Na3Cr2Co2O8 (Pmmn)

The starting structure is that of Na3Co4O8 (Pmmn), with the Co on one of its sites replaced by Cr.

Method
VASP relaxed the atoms and the lattice in PBE+U, with PBE PAW potentials (O, Na_pv, Cr_pv, Co), a 520 eV cutoff, Gaussian smearing of 0.05 eV, U = 3.7 eV on Cr d, U = 3.32 eV on Co d and 8×2×2 k-points along the computed cell's own vectors. r2SCAN was run once at that geometry, with no U, from the same starting spins. Its potential for Cr has the 3p shell in the core. The spins are collinear and spin–orbit coupling is left out, so no moment has an orbital part. An atom's moment is the part within a sphere round it, so the atoms' moments needn't add up to the cell's. In a test, such moments on V to Ni lay typically 0.2 to 0.4 μB from measured ordered moments. In a test, a search of spin orders like the one below ended with antiparallel spins for three in four known antiferromagnets, and with parallel ones for seven in eight ferromagnets.

Computing times, on virtual CPUs of a shared Intel Xeon server
Method | k-points | Work | Runs | Total CPU time
PBE+U (VASP) | 8×2×2 | 1 cell of 30 atoms, relaxed | 14 | 50 h
r2SCAN (VASP) | 8×2×2 | 1 cell of 30 atoms, fixed geometry | 1 | 1.9 h
A total includes any relaxation, mostly from another method's geometry, and further runs for band edges, spin states, other properties or references, whose cells and meshes can differ.

In a metal, r2SCAN tends to overstate moments. The PBE+U formation energy is against the pure elements, each relaxed by the same method but with no U on Cr or Co. It includes the fitted corrections of Wang et al. (2021) that the Materials Project uses: −0.687 eV for each O, −1.999 eV for each Cr and −1.638 eV for each Co. In a test on known compounds, such values lay typically 0.05 eV per atom from measured enthalpies, and over 0.18 in one case of ten. It doesn't show whether the crystal is stable against other compounds.

Structure
The crystal is orthorhombic (Pmmn). Its 30-atom cell in JSON:
{"lattice_angstrom": [[2.9415, 0.0, 0.0], [0.0, 11.0184, 0.0], [0.0, 0.0, 10.0589]], "species": ["O", "O", "O", "O", "O", "O", "O", "O", "O", "O", "O", "O", "O", "O", "O", "O", "Na", "Na", "Na", "Na", "Na", "Na", "Cr", "Cr", "Cr", "Cr", "Co", "Co", "Co", "Co"], "fractional": [[0.0, 0.8369, 0.3024], [0.0, 0.849, 0.7841], [0.0, 0.1631, 0.3024], [0.0, 0.6614, 0.4617], [0.0, 0.151, 0.7841], [0.0, 0.6573, 0.9563], [0.0, 0.3386, 0.4617], [0.0, 0.3427, 0.9563], [0.5, 0.8386, 0.5383], [0.5, 0.8427, 0.0437], [0.5, 0.651, 0.2159], [0.5, 0.6631, 0.6976], [0.5, 0.1573, 0.0437], [0.5, 0.349, 0.2159], [0.5, 0.1614, 0.5383], [0.5, 0.3369, 0.6976], [0.0, 0.5, 0.6445], [0.0, 0.5, 0.3095], [0.0, 0.0, 0.9898], [0.5, 0.0, 0.3555], [0.5, 0.5, 0.0102], [0.5, 0.0, 0.6905], [0.0, 0.7483, 0.1306], [0.0, 0.2517, 0.1306], [0.5, 0.2483, 0.8694], [0.5, 0.7517, 0.8694], [0.0, 0.754, 0.62], [0.0, 0.246, 0.62], [0.5, 0.746, 0.38], [0.5, 0.254, 0.38]]}

Spin moments in μB, in the same order of atoms:
PBE+U: −0.04 −0.05 0.04 −0.03 0.05 −0.06 0.03 0.06 −0.03 −0.06 −0.05 −0.04 0.06 0.05 0.03 0.04 0.00 0.00 0.00 0.00 0.00 0.00 2.84 −2.84 −2.84 2.84 −0.19 0.19 −0.19 0.19
r2SCAN: −0.02 −0.01 0.02 0.02 0.01 −0.02 −0.02 0.02 0.02 −0.02 −0.01 −0.02 0.02 0.01 −0.02 0.02 0.00 0.00 0.00 0.00 0.00 0.00 2.70 −2.70 −2.70 2.70 0.20 −0.20 0.20 −0.20

Results
Property | Method and value
Net spin moment of the 30-atom cell | PBE+U gives 0.00 μB, r2SCAN gives 0.00 μB
Formation energy | PBE+U gives −1.871 eV/atom
Volume | PBE+U gives 10.87 Å³ per atom

In PBE+U the state given has antiparallel spins that cancel, and no gap or one of under 0.1 eV. Its spins started with sizes of 4 μB on Cr. The crystal was first relaxed from a start with parallel spins, and two other patterns of signs were then tried at that geometry. The lower lay 18 meV per atom of Cr below the first state, so it was relaxed in its turn and is the one given. The first had parallel spins, with a net moment of 12.09 μB for this cell. An order that wasn't tried may lie lower. The same was done from high starting moments on Co, which ended 69 meV per atom higher, with up to 2.9 μB on Co. The relaxation kept the symmetry of the atoms and their starting spins. Any distortions of under 0.02 Å were then averaged out.